Relaxed structures: Hf2WSiC4

Hydrostatic pressure was applied to Hf2WSiC4. The atoms and the lattice relaxed at each pressure.

Hf2WSiC4 (P3m1), relaxed in r2SCAN (VASP):
{"group": "P3m1", "cell": {"a": 3.377, "c": 11.105}, "sites": [["C", "1a", 0, 0, 0.2418], ["C", "1b", "1/3", "2/3", 0.0248], ["C", "1b", "1/3", "2/3", 0.4797], ["C", "1c", "2/3", "1/3", 0.7506], ["Hf", "1b", "1/3", "2/3", 0.8204], ["Hf", "1c", "2/3", "1/3", 0.5552], ["Si", "1a", 0, 0, 0.0703], ["W", "1b", "1/3", "2/3", 0.3053]]}

Hf2WSiC4 (P3m1), relaxed in PBEsol (VASP):
{"group": "P3m1", "cell": {"a": 3.356, "c": 11.09}, "sites": [["C", "1a", 0, 0, 0.2419], ["C", "1b", "1/3", "2/3", 0.026], ["C", "1b", "1/3", "2/3", 0.478], ["C", "1c", "2/3", "1/3", 0.7504], ["Hf", "1b", "1/3", "2/3", 0.8215], ["Hf", "1c", "2/3", "1/3", 0.5566], ["Si", "1a", 0, 0, 0.0692], ["W", "1b", "1/3", "2/3", 0.3042]]}

Hf2WSiC4 (P3m1), at 2 GPa, relaxed in r2SCAN (VASP):
{"group": "P3m1", "cell": {"a": 3.364, "c": 11.075}, "sites": [["C", "1a", 0, 0, 0.2413], ["C", "1b", "1/3", "2/3", 0.025], ["C", "1b", "1/3", "2/3", 0.4796], ["C", "1c", "2/3", "1/3", 0.7507], ["Hf", "1b", "1/3", "2/3", 0.8208], ["Hf", "1c", "2/3", "1/3", 0.5555], ["Si", "1a", 0, 0, 0.0699], ["W", "1b", "1/3", "2/3", 0.3051]]}

Hf2WSiC4 (P3m1), at 2 GPa, relaxed in PBEsol (VASP):
{"group": "P3m1", "cell": {"a": 3.343, "c": 11.063}, "sites": [["C", "1a", 0, 0, 0.2414], ["C", "1b", "1/3", "2/3", 0.0262], ["C", "1b", "1/3", "2/3", 0.478], ["C", "1c", "2/3", "1/3", 0.7505], ["Hf", "1b", "1/3", "2/3", 0.822], ["Hf", "1c", "2/3", "1/3", 0.557], ["Si", "1a", 0, 0, 0.0688], ["W", "1b", "1/3", "2/3", 0.3041]]}

Hf2WSiC4 (P3m1), at 4 GPa, relaxed in r2SCAN (VASP):
{"group": "P3m1", "cell": {"a": 3.351, "c": 11.047}, "sites": [["C", "1a", 0, 0, 0.2409], ["C", "1b", "1/3", "2/3", 0.0252], ["C", "1b", "1/3", "2/3", 0.4796], ["C", "1c", "2/3", "1/3", 0.7507], ["Hf", "1b", "1/3", "2/3", 0.8212], ["Hf", "1c", "2/3", "1/3", 0.5558], ["Si", "1a", 0, 0, 0.0696], ["W", "1b", "1/3", "2/3", 0.305]]}

Hf2WSiC4 (P3m1), at 4 GPa, relaxed in PBEsol (VASP):
{"group": "P3m1", "cell": {"a": 3.33, "c": 11.035}, "sites": [["C", "1a", 0, 0, 0.2409], ["C", "1b", "1/3", "2/3", 0.0264], ["C", "1b", "1/3", "2/3", 0.4779], ["C", "1c", "2/3", "1/3", 0.7507], ["Hf", "1b", "1/3", "2/3", 0.8224], ["Hf", "1c", "2/3", "1/3", 0.5573], ["Si", "1a", 0, 0, 0.0684], ["W", "1b", "1/3", "2/3", 0.304]]}

Hf2WSiC4 (P3m1), at 6 GPa, relaxed in r2SCAN (VASP):
{"group": "P3m1", "cell": {"a": 3.339, "c": 11.02}, "sites": [["C", "1a", 0, 0, 0.2405], ["C", "1b", "1/3", "2/3", 0.0253], ["C", "1b", "1/3", "2/3", 0.4795], ["C", "1c", "2/3", "1/3", 0.7508], ["Hf", "1b", "1/3", "2/3", 0.8216], ["Hf", "1c", "2/3", "1/3", 0.5562], ["Si", "1a", 0, 0, 0.0692], ["W", "1b", "1/3", "2/3", 0.3049]]}

Hf2WSiC4 (P3m1), at 6 GPa, relaxed in PBEsol (VASP):
{"group": "P3m1", "cell": {"a": 3.318, "c": 11.009}, "sites": [["C", "1a", 0, 0, 0.2405], ["C", "1b", "1/3", "2/3", 0.0265], ["C", "1b", "1/3", "2/3", 0.4779], ["C", "1c", "2/3", "1/3", 0.7507], ["Hf", "1b", "1/3", "2/3", 0.8228], ["Hf", "1c", "2/3", "1/3", 0.5577], ["Si", "1a", 0, 0, 0.068], ["W", "1b", "1/3", "2/3", 0.3039]]}
